Relaxed structures: SiGe

Biaxial strain was applied to SiGe in the (0001) plane. Positive strain is tensile. Indices refer to the conventional cell of the ordered crystal (R-3m). On the cubic axes of the simpler crystal in which Si and Ge aren't told apart, (0001) is of the type {111}. The atoms and the rest of the lattice relaxed, so that the only stress is the imposed one.

SiGe (R-3m), -0.75% biaxial strain in the (0001) plane, relaxed in PBEsol (GPAW):
{"group": "R-3m", "cell": {"a": 3.899, "c": 19.321}, "sites": [["Ge", "6c", 0, 0, 0.3107], ["Si", "6c", 0, 0, 0.1862]]}

SiGe (R-3m), +0.75% biaxial strain in the (0001) plane, relaxed in PBEsol (GPAW):
{"group": "R-3m", "cell": {"a": 3.958, "c": 19.199}, "sites": [["Ge", "6c", 0, 0, 0.3112], ["Si", "6c", 0, 0, 0.1857]]}

SiGe (R-3m), +1.5% biaxial strain in the (0001) plane, relaxed in PBEsol (GPAW):
{"group": "R-3m", "cell": {"a": 3.988, "c": 19.141}, "sites": [["Ge", "6c", 0, 0, 0.3114], ["Si", "6c", 0, 0, 0.1855]]}

SiGe (R-3m), +1.5% biaxial strain in the (0001) plane, other dimensions held, relaxed in PBEsol (GPAW):
{"group": "R-3m", "cell": {"a": 3.988, "c": 19.259}, "sites": [["Ge", "6c", 0, 0, 0.3113], ["Si", "6c", 0, 0, 0.1857]]}
